Relaxed structures: ScRu2P2

One point defect at a time was put into ScRu2P2: Sc vacancy; Ru vacancy; Ar interstitial. The perfect cell has 25 atoms. Its lattice was held, and the atoms relaxed.

A neutral Sc vacancy in ScRu2P2 (I4/mmm), 25-atom cell, relaxed in r2SCAN:
{"group": "I4/m", "cell": {"a": 8.92, "c": 9.221}, "sites": [["P", "4e", 0, 0, 0.3781], ["P", "16i", 0.0994, 0.7031, 0.1239], ["Ru", "4d", 0, 0.5, 0.25], ["Ru", "16i", 0.1002, 0.2014, 0.255], ["Sc", "8h", 0.1034, 0.6928, 0.5]]}

A neutral Sc vacancy in ScRu2P2 (I4/mmm), 25-atom cell, relaxed in PBEsol:
{"group": "I4/m", "cell": {"a": 8.875, "c": 9.189}, "sites": [["P", "4e", 0, 0, 0.3784], ["P", "16i", 0.0992, 0.7032, 0.1233], ["Ru", "4d", 0, 0.5, 0.25], ["Ru", "16i", 0.1002, 0.2014, 0.2549], ["Sc", "8h", 0.103, 0.6934, 0.5]]}

A neutral Ru vacancy in ScRu2P2 (I4/mmm), 25-atom cell, relaxed in r2SCAN:
{"group": "I-4", "cell": {"a": 8.92, "c": 9.221}, "sites": [["P", "4e", 0, 0, 0.1218], ["P", "8g", 0.0952, 0.691, 0.6261], ["P", "8g", 0.1002, 0.7022, 0.3779], ["Ru", "2c", 0, 0.5, 0.25], ["Ru", "8g", 0.0988, 0.1996, 0.7527], ["Ru", "8g", 0.1029, 0.1998, 0.2509], ["Sc", "2b", 0, 0, 0.5], ["Sc", "8g", 0.0991, 0.6936, 0.9996]]}

A neutral Ru vacancy in ScRu2P2 (I4/mmm), 25-atom cell, relaxed in PBEsol:
{"group": "I-4", "cell": {"a": 8.875, "c": 9.189}, "sites": [["P", "4e", 0, 0, 0.1215], ["P", "8g", 0.0943, 0.689, 0.627], ["P", "8g", 0.0999, 0.7019, 0.3789], ["Ru", "2c", 0, 0.5, 0.25], ["Ru", "8g", 0.0991, 0.1994, 0.7523], ["Ru", "8g", 0.1031, 0.1997, 0.2512], ["Sc", "2b", 0, 0, 0.5], ["Sc", "8g", 0.0993, 0.6942, 0.9997]]}

A neutral Ar interstitial in ScRu2P2 (I4/mmm), 25-atom cell, relaxed in r2SCAN:
26
Lattice="1.9946 -5.9838 4.6107 5.9838 1.9946 -4.6107 5.9838 1.9946 4.6107" pbc="T T T"
Ru 8.041 2.018 -2.431
Ru 6 0.035 -2.223
P 6.289 1.989 -1.107
Sc 4.022 -0.507 0.008
Sc 7.982 0 0.007
P 1.999 -1.995 1.107
P 5.981 -1.965 1.138
P 9.676 -1.989 1.122
P 6.289 1.989 1.122
P 9.984 1.965 1.138
Ru 5.988 -3.989 2.072
Ru 6 0.035 2.238
Ru 9.965 -0.035 2.238
Ru 3.982 -2.03 2.388
Ru 7.924 -2.018 2.446
Ru 8.041 2.018 2.446
P 3.692 -3.984 3.504
P 4 -0.03 3.488
P 7.982 0 3.518
P 11.965 0.03 3.488
Ar 5.988 -3.988 4.618
Sc 10.085 -1.976 4.618
Sc 13.858 -2.013 4.618
Sc 5.96 -1.487 4.618
Ru 7.924 -2.018 6.791
Ru 5.988 -3.989 7.164

A neutral Ar interstitial in ScRu2P2 (I4/mmm), 25-atom cell, relaxed in PBEsol:
26
Lattice="1.9845 -5.9534 4.5943 5.9534 1.9845 -4.5943 5.9534 1.9845 4.5943" pbc="T T T"
Ru 7.998 2.005 -2.415
Ru 5.968 0.033 -2.218
P 6.234 1.978 -1.105
Sc 3.999 -0.5 0.007
Sc 7.942 0 0.007
P 1.989 -1.985 1.104
P 5.952 -1.958 1.13
P 9.65 -1.979 1.12
P 6.234 1.978 1.12
P 9.932 1.958 1.13
Ru 5.957 -3.969 2.088
Ru 5.967 0.033 2.233
Ru 9.916 -0.033 2.233
Ru 3.963 -2.017 2.376
Ru 7.885 -2.005 2.43
Ru 7.998 2.005 2.43
P 3.697 -3.963 3.489
P 3.978 -0.026 3.48
P 7.942 0 3.505
P 11.905 0.026 3.48
Ar 5.957 -3.968 4.602
Sc 10.018 -1.968 4.602
Sc 13.803 -2.001 4.602
Sc 5.932 -1.483 4.602
Ru 7.885 -2.005 6.773
Ru 5.957 -3.969 7.116
